Computed properties of TiWGe (R3m)

This crystal was modelled from TiWC (R3m; itself made from Ti2C by substitution) by replacing C by Ge.

How was it computed?
Our DFT code relaxed the cell in r2SCAN, with our DFT code's soft PAW datasets, plane waves to 500 eV, Gaussian smearing of 0.1 eV. A copy was also relaxed with PBEsol (our DFT code), the machine-learned potential MACE-MPA-0 and PW91 (Quantum ESPRESSO).

Computing times, on virtual CPUs of a shared Intel Xeon (Granite Rapids) server
Method | k-points | One run
r2SCAN (our DFT code) | 13×13×13 | 3.6 min on 1 CPU
r2SCAN (VASP) | 13×13×13 | not given
PBEsol (our DFT code) | 13×13×13 | 92 s on 1 CPU
PW91 (Quantum ESPRESSO) | 13×13×13 | not given
r2SCAN+rVV10 (VASP) | 13×13×13 | not given
MACE-MPA-0 | n/a | under 1 s on 1 CPU
One run is the wall time to compute the 3-atom cell from scratch, at fixed geometry with those k-points, plus any analysis of its bands, orbitals and charges, which differs between methods.

The cell's proportions changed by 50% as it relaxed. A machine-learned potential finds that this structure, once disturbed, distorts and gains at least 181 meV per atom. The density of states is a broadened average over interpolated bands, and can be 20% or more from the value at the Fermi level itself. The Fermi velocity is from interpolated bands, which at times puts it 10 to 20% too low.

Where are the atoms?
data_TiWGe
_symmetry_space_group_name_H-M 'R3m'
_symmetry_Int_Tables_number 160
_cell_length_a 2.845
_cell_length_b 2.845
_cell_length_c 20.516
_cell_angle_alpha 90
_cell_angle_beta 90
_cell_angle_gamma 120
loop_
_atom_site_label
_atom_site_fract_x
_atom_site_fract_y
_atom_site_fract_z
Ge1 0 0 0.5002
Ti1 0 0 0.2745
W1 0 0 0.7254

What does the calculation predict?
Property | r2SCAN | PBEsol | MACE-MPA-0 | PW91
Formation energy (eV/atom) | 0.184 | 0.093 | 0.007 | 0.144
Volume per atom (Å³) | 15.97 | 15.68 | 15.92 | 16.25
Density of states at E_F (states/eV per atom) | 0.85 | 1.02 | n/a | 1.06
Highest phonon at Γ (cm⁻¹) | n/a | 283 | 251 | n/a
Mean Fermi velocity (10⁵ m/s) | 3.3 | 3.0 | n/a | 2.9

It has no band gap in r2SCAN, and the states at the Fermi level are mainly Ti d and W d.

What is known of its stability?
At 0 K, PBEsol finds it unstable, with imaginary vibration at the zone centre (down to 92i cm⁻¹). In r2SCAN it is unstable against its elements.